Relaxed structures: Ca8SnGeP2

Hydrostatic pressure was applied to Ca8SnGeP2. The atoms and the lattice relaxed at each pressure.

Ca8SnGeP2 (I4/mmm), relaxed in AM05 (VASP):
{"group": "I4/mmm", "cell": {"a": 7.054, "c": 14.054}, "sites": [["Ca", "16m", 0.245, 0.245, 0.3708], ["Ge", "2b", 0, 0, 0.5], ["P", "4d", 0, 0.5, 0.25], ["Sn", "2a", 0, 0, 0]]}

Ca8SnGeP2 (I4/mmm), relaxed in MS-PBEl (VASP):
{"group": "I4/mmm", "cell": {"a": 7.181, "c": 14.299}, "sites": [["Ca", "16m", 0.245, 0.245, 0.371], ["Ge", "2b", 0, 0, 0.5], ["P", "4d", 0, 0.5, 0.25], ["Sn", "2a", 0, 0, 0]]}

Ca8SnGeP2 (I4/mmm), relaxed in r2SCAN+SOC (our DFT code):
{"group": "I4/mmm", "cell": {"a": 7.092, "c": 14.133}, "sites": [["Ca", "16m", 0.245, 0.245, 0.3706], ["Ge", "2b", 0, 0, 0.5], ["P", "4d", 0, 0.5, 0.25], ["Sn", "2a", 0, 0, 0]]}

Ca8SnGeP2 (I4/mmm), relaxed in HSEsol (our DFT code):
{"group": "I4/mmm", "cell": {"a": 7.052, "c": 14.043}, "sites": [["Ca", "16m", 0.2451, 0.2451, 0.371], ["Ge", "2b", 0, 0, 0.5], ["P", "4d", 0, 0.5, 0.25], ["Sn", "2a", 0, 0, 0]]}

Ca8SnGeP2 (I4/mmm), at 1 GPa, relaxed in r2SCAN (our DFT code):
{"group": "I4/mmm", "cell": {"a": 7.039, "c": 14.025}, "sites": [["Ca", "16m", 0.2449, 0.2449, 0.3706], ["Ge", "2b", 0, 0, 0.5], ["P", "4d", 0, 0.5, 0.25], ["Sn", "2a", 0, 0, 0]]}

Ca8SnGeP2 (I4/mmm), at 1 GPa, relaxed in PBEsol (our DFT code):
{"group": "I4/mmm", "cell": {"a": 6.977, "c": 13.896}, "sites": [["Ca", "16m", 0.2449, 0.2449, 0.3709], ["Ge", "2b", 0, 0, 0.5], ["P", "4d", 0, 0.5, 0.25], ["Sn", "2a", 0, 0, 0]]}

Ca8SnGeP2 (I4/mmm), at 1 GPa, relaxed in MS-PBEl (VASP):
{"group": "I4/mmm", "cell": {"a": 7.124, "c": 14.185}, "sites": [["Ca", "16m", 0.2451, 0.2451, 0.3708], ["Ge", "2b", 0, 0, 0.5], ["P", "4d", 0, 0.5, 0.25], ["Sn", "2a", 0, 0, 0]]}

Ca8SnGeP2 (I4/mmm), at 1 GPa, relaxed in r2SCAN+SOC (our DFT code):
{"group": "I4/mmm", "cell": {"a": 7.038, "c": 14.023}, "sites": [["Ca", "16m", 0.2449, 0.2449, 0.3706], ["Ge", "2b", 0, 0, 0.5], ["P", "4d", 0, 0.5, 0.25], ["Sn", "2a", 0, 0, 0]]}

Ca8SnGeP2 (I4/mmm), at 1 GPa, relaxed in HSE06 (our DFT code):
{"group": "I4/mmm", "cell": {"a": 7.06, "c": 14.06}, "sites": [["Ca", "16m", 0.2451, 0.2451, 0.3709], ["Ge", "2b", 0, 0, 0.5], ["P", "4d", 0, 0.5, 0.25], ["Sn", "2a", 0, 0, 0]]}

Ca8SnGeP2 (I4/mmm), at 1 GPa, relaxed in LDA (CP2K):
{"group": "I4/mmm", "cell": {"a": 6.938, "c": 13.813}, "sites": [["Ca", "16m", 0.2452, 0.2452, 0.3711], ["Ge", "2b", 0, 0, 0.5], ["P", "4d", 0, 0.5, 0.25], ["Sn", "2a", 0, 0, 0]]}

Ca8SnGeP2 (I4/mmm), at 2 GPa, relaxed in r2SCAN (our DFT code):
{"group": "I4/mmm", "cell": {"a": 6.99, "c": 13.924}, "sites": [["Ca", "16m", 0.2448, 0.2448, 0.3705], ["Ge", "2b", 0, 0, 0.5], ["P", "4d", 0, 0.5, 0.25], ["Sn", "2a", 0, 0, 0]]}

Ca8SnGeP2 (I4/mmm), at 2 GPa, relaxed in PBEsol (our DFT code):
{"group": "I4/mmm", "cell": {"a": 6.928, "c": 13.795}, "sites": [["Ca", "16m", 0.2448, 0.2448, 0.3708], ["Ge", "2b", 0, 0, 0.5], ["P", "4d", 0, 0.5, 0.25], ["Sn", "2a", 0, 0, 0]]}

Ca8SnGeP2 (I4/mmm), at 2 GPa, relaxed in MS-PBEl (VASP):
{"group": "I4/mmm", "cell": {"a": 7.072, "c": 14.08}, "sites": [["Ca", "16m", 0.2452, 0.2452, 0.3708], ["Ge", "2b", 0, 0, 0.5], ["P", "4d", 0, 0.5, 0.25], ["Sn", "2a", 0, 0, 0]]}

Ca8SnGeP2 (I4/mmm), at 2 GPa, relaxed in r2SCAN+SOC (our DFT code):
{"group": "I4/mmm", "cell": {"a": 6.989, "c": 13.922}, "sites": [["Ca", "16m", 0.2448, 0.2448, 0.3705], ["Ge", "2b", 0, 0, 0.5], ["P", "4d", 0, 0.5, 0.25], ["Sn", "2a", 0, 0, 0]]}

Ca8SnGeP2 (I4/mmm), at 2 GPa, relaxed in HSE06 (our DFT code):
{"group": "I4/mmm", "cell": {"a": 7.01, "c": 13.957}, "sites": [["Ca", "16m", 0.245, 0.245, 0.3708], ["Ge", "2b", 0, 0, 0.5], ["P", "4d", 0, 0.5, 0.25], ["Sn", "2a", 0, 0, 0]]}

Ca8SnGeP2 (I4/mmm), at 2 GPa, relaxed in LDA (CP2K):
{"group": "I4/mmm", "cell": {"a": 6.892, "c": 13.718}, "sites": [["Ca", "16m", 0.2451, 0.2451, 0.371], ["Ge", "2b", 0, 0, 0.5], ["P", "4d", 0, 0.5, 0.25], ["Sn", "2a", 0, 0, 0]]}

Ca8SnGeP2 (I4/mmm), at 3 GPa, relaxed in r2SCAN (our DFT code):
{"group": "I4/mmm", "cell": {"a": 6.945, "c": 13.831}, "sites": [["Ca", "16m", 0.2447, 0.2447, 0.3705], ["Ge", "2b", 0, 0, 0.5], ["P", "4d", 0, 0.5, 0.25], ["Sn", "2a", 0, 0, 0]]}

Ca8SnGeP2 (I4/mmm), at 3 GPa, relaxed in PBEsol (our DFT code):
{"group": "I4/mmm", "cell": {"a": 6.883, "c": 13.702}, "sites": [["Ca", "16m", 0.2447, 0.2447, 0.3707], ["Ge", "2b", 0, 0, 0.5], ["P", "4d", 0, 0.5, 0.25], ["Sn", "2a", 0, 0, 0]]}

Ca8SnGeP2 (I4/mmm), at 3 GPa, relaxed in AM05 (VASP):
{"group": "I4/mmm", "cell": {"a": 6.903, "c": 13.743}, "sites": [["Ca", "16m", 0.2447, 0.2447, 0.3705], ["Ge", "2b", 0, 0, 0.5], ["P", "4d", 0, 0.5, 0.25], ["Sn", "2a", 0, 0, 0]]}

Ca8SnGeP2 (I4/mmm), at 3 GPa, relaxed in MS-PBEl (VASP):
{"group": "I4/mmm", "cell": {"a": 7.024, "c": 13.981}, "sites": [["Ca", "16m", 0.2452, 0.2452, 0.3709], ["Ge", "2b", 0, 0, 0.5], ["P", "4d", 0, 0.5, 0.25], ["Sn", "2a", 0, 0, 0]]}

Ca8SnGeP2 (I4/mmm), at 3 GPa, relaxed in r2SCAN+SOC (our DFT code):
{"group": "I4/mmm", "cell": {"a": 6.944, "c": 13.829}, "sites": [["Ca", "16m", 0.2447, 0.2447, 0.3704], ["Ge", "2b", 0, 0, 0.5], ["P", "4d", 0, 0.5, 0.25], ["Sn", "2a", 0, 0, 0]]}

Ca8SnGeP2 (I4/mmm), at 3 GPa, relaxed in HSE06 (our DFT code):
{"group": "I4/mmm", "cell": {"a": 6.963, "c": 13.862}, "sites": [["Ca", "16m", 0.245, 0.245, 0.3707], ["Ge", "2b", 0, 0, 0.5], ["P", "4d", 0, 0.5, 0.25], ["Sn", "2a", 0, 0, 0]]}

Ca8SnGeP2 (I4/mmm), at 3 GPa, relaxed in HSEsol (our DFT code):
{"group": "I4/mmm", "cell": {"a": 6.907, "c": 13.746}, "sites": [["Ca", "16m", 0.2449, 0.2449, 0.3708], ["Ge", "2b", 0, 0, 0.5], ["P", "4d", 0, 0.5, 0.25], ["Sn", "2a", 0, 0, 0]]}

Ca8SnGeP2 (I4/mmm), at 3 GPa, relaxed in LDA (CP2K):
{"group": "I4/mmm", "cell": {"a": 6.849, "c": 13.629}, "sites": [["Ca", "16m", 0.245, 0.245, 0.3709], ["Ge", "2b", 0, 0, 0.5], ["P", "4d", 0, 0.5, 0.25], ["Sn", "2a", 0, 0, 0]]}
